Relaxed structures: Cu2VS4

In Cu2VS4, a fraction x of the S atoms was replaced by Se. Every composition used one cell of 7 atoms with 4 of these sites, and the atoms and the lattice relaxed.

Cu2VS4 (P-42m), relaxed in rev-vdW-DF2 (Quantum ESPRESSO):
{"group": "P-42m", "cell": {"a": 5.356, "c": 4.96}, "sites": [["Cu", "2e", 0, 0.5, 0], ["S", "4n", 0.235, 0.235, 0.2537], ["V", "1a", 0, 0, 0]]}

Cu2VSeS3 (Cm), relaxed in rev-vdW-DF2 (Quantum ESPRESSO):
{"group": "Cm", "cell": {"a": 7.558, "b": 7.69, "c": 5.044, "beta": 92.67}, "sites": [["Cu", "4b", 0.2533, 0.2443, 0.9948], ["S", "2a", 0.2426, 0, 0.2475], ["S", "4b", 0.4942, 0.2685, 0.7472], ["Se", "2a", 0.2616, 0.5, 0.271], ["V", "2a", 0.0007, 0, 0.9975]]}

Cu2VSe2S2 (Cmm2), relaxed in rev-vdW-DF2 (Quantum ESPRESSO):
{"group": "Cmm2", "cell": {"a": 7.53, "b": 7.808, "c": 5.153}, "sites": [["Cu", "4c", 0.25, 0.25, 0.0098], ["S", "4e", 0, 0.226, 0.2519], ["Se", "4d", 0.2459, 0, 0.7359], ["V", "2a", 0, 0, 0.0048]]}

Cu2VSe3S (Cm), relaxed in rev-vdW-DF2 (Quantum ESPRESSO):
{"group": "Cm", "cell": {"a": 7.79, "b": 7.654, "c": 5.235, "beta": 92.59}, "sites": [["Cu", "4b", 0.2462, 0.2561, 0.9951], ["S", "2a", 0.2665, 0.5, 0.7547], ["Se", "2a", 0.2299, 0, 0.7311], ["Se", "4b", 0.0058, 0.2423, 0.263], ["V", "2a", 0.4996, 0.5, 0.998]]}

Cu2VSe4 (P-42m), relaxed in rev-vdW-DF2 (Quantum ESPRESSO):
{"group": "P-42m", "cell": {"a": 5.496, "c": 5.328}, "sites": [["Cu", "2e", 0, 0.5, 0], ["Se", "4n", 0.237, 0.237, 0.2621], ["V", "1a", 0, 0, 0]]}
